Hexagonal Ti12AlSi5C6 from first principles

This crystal was built from Nb2AlC (P63/mmc) by replacing 83.3% of the Al by Si in an ordered pattern, then replacing Nb by Ti.

The geometry is from r2SCAN (VASP, 520 eV cutoff) under symmetry constraints. Values from PBEsol (VASP) and the machine-learned potential PET-OMAD-S follow a separate relaxation.

Computing times, on virtual CPUs of a shared Intel Xeon server
Method | k-points | One run
r2SCAN (VASP) | 6×6×2 | 4.2 min on 6 CPUs
PBEsol (VASP) | 6×6×2 | 3.2 min on 4 CPUs
OFR2 (VASP) | 6×6×2 | 2.9 min on 6 CPUs
PET-OMAD-S | n/a | under 1 s on 1 CPU
One run is the wall time to compute the 24-atom cell from scratch, at fixed geometry with those k-points, plus any analysis of its bands, orbitals and charges, which differs between methods.

The formation energy's elemental references include diamond-cubic C. The density of states is a broadened average over interpolated bands, and can be 20% or more from the value at the Fermi level itself.

data_Ti12AlSi5C6
_symmetry_space_group_name_H-M 'P-62m'
_symmetry_Int_Tables_number 189
_cell_length_a 5.281
_cell_length_b 5.281
_cell_length_c 12.949
_cell_angle_alpha 90
_cell_angle_beta 90
_cell_angle_gamma 120
loop_
_atom_site_label
_atom_site_fract_x
_atom_site_fract_y
_atom_site_fract_z
C1 0 0.6669 0.2524
Si1 0.3333 0.6667 0
Al1 0 0 0
Si2 0 0.3325 0.5
Ti1 0.3333 0.6667 0.3435
Ti2 0 0 0.3432
Ti3 0 0.3363 0.1621

At 0 K, PET-OMAD-S finds no imaginary vibration at the zone centre.

Formation energy (eV/atom): r2SCAN gives −0.879, PBEsol gives −0.869, PET-OMAD-S gives −0.873
Volume per atom (Å³): r2SCAN gives 13.03, PBEsol gives 12.74, PET-OMAD-S gives 12.73
Bulk modulus (GPa): PET-OMAD-S gives 158
Density of states within 0.4 eV of E_F (states/eV per atom): r2SCAN gives 0.36, PBEsol gives 0.37

It has no band gap in r2SCAN, and the states at the Fermi level are mainly Ti d.